Relaxed structures: Zn4SnGeO8

In Zn4SnGeO8, every Sn atom was replaced by Si or Pb. Each began in the structure of Zn4SnGeO8, and the atoms and the lattice relaxed within its symmetry.

Zn4SnGeO8 (F-43m), relaxed in PBEsol (VASP):
{"group": "F-43m", "cell": {"a": 8.506}, "sites": [["Ge", "4d", 0.25, 0.25, 0.75], ["O", "16e", 0.1272, 0.1272, 0.8728], ["O", "16e", 0.1333, 0.1333, 0.3667], ["Sn", "4b", 0, 0, 0.5], ["Zn", "16e", 0.1249, 0.1249, 0.1249]]}

Zn4SnGeO8 (F-43m), relaxed in r2SCAN+rVV10 (our DFT code):
{"group": "F-43m", "cell": {"a": 8.47}, "sites": [["Ge", "4d", 0.25, 0.25, 0.75], ["O", "16e", 0.1275, 0.1275, 0.8725], ["O", "16e", 0.133, 0.133, 0.367], ["Sn", "4b", 0, 0, 0.5], ["Zn", "16e", 0.125, 0.125, 0.125]]}

Zn4SiGeO8 (F-43m), relaxed in PBEsol (VASP):
{"group": "F-43m", "cell": {"a": 8.254}, "sites": [["Ge", "4d", 0.25, 0.25, 0.75], ["O", "16e", 0.1173, 0.1173, 0.3827], ["O", "16e", 0.1253, 0.1253, 0.8747], ["Si", "4b", 0, 0, 0.5], ["Zn", "16e", 0.1259, 0.1259, 0.1259]]}

Zn4SiGeO8 (F-43m), relaxed in r2SCAN+rVV10 (our DFT code):
{"group": "F-43m", "cell": {"a": 8.216}, "sites": [["Ge", "4d", 0.25, 0.25, 0.75], ["O", "16e", 0.117, 0.117, 0.383], ["O", "16e", 0.1255, 0.1255, 0.8745], ["Si", "4b", 0, 0, 0.5], ["Zn", "16e", 0.1258, 0.1258, 0.1258]]}

Zn4PbGeO8 (F-43m), relaxed in PBEsol (VASP):
{"group": "F-43m", "cell": {"a": 8.59}, "sites": [["Ge", "4d", 0.25, 0.25, 0.75], ["O", "16e", 0.1277, 0.1277, 0.8723], ["O", "16e", 0.1381, 0.1381, 0.3619], ["Pb", "4b", 0, 0, 0.5], ["Zn", "16e", 0.1246, 0.1246, 0.1246]]}

Zn4PbGeO8 (F-43m), relaxed in r2SCAN+rVV10 (our DFT code):
{"group": "F-43m", "cell": {"a": 8.552}, "sites": [["Ge", "4d", 0.25, 0.25, 0.75], ["O", "16e", 0.1281, 0.1281, 0.8719], ["O", "16e", 0.1378, 0.1378, 0.3622], ["Pb", "4b", 0, 0, 0.5], ["Zn", "16e", 0.1246, 0.1246, 0.1246]]}
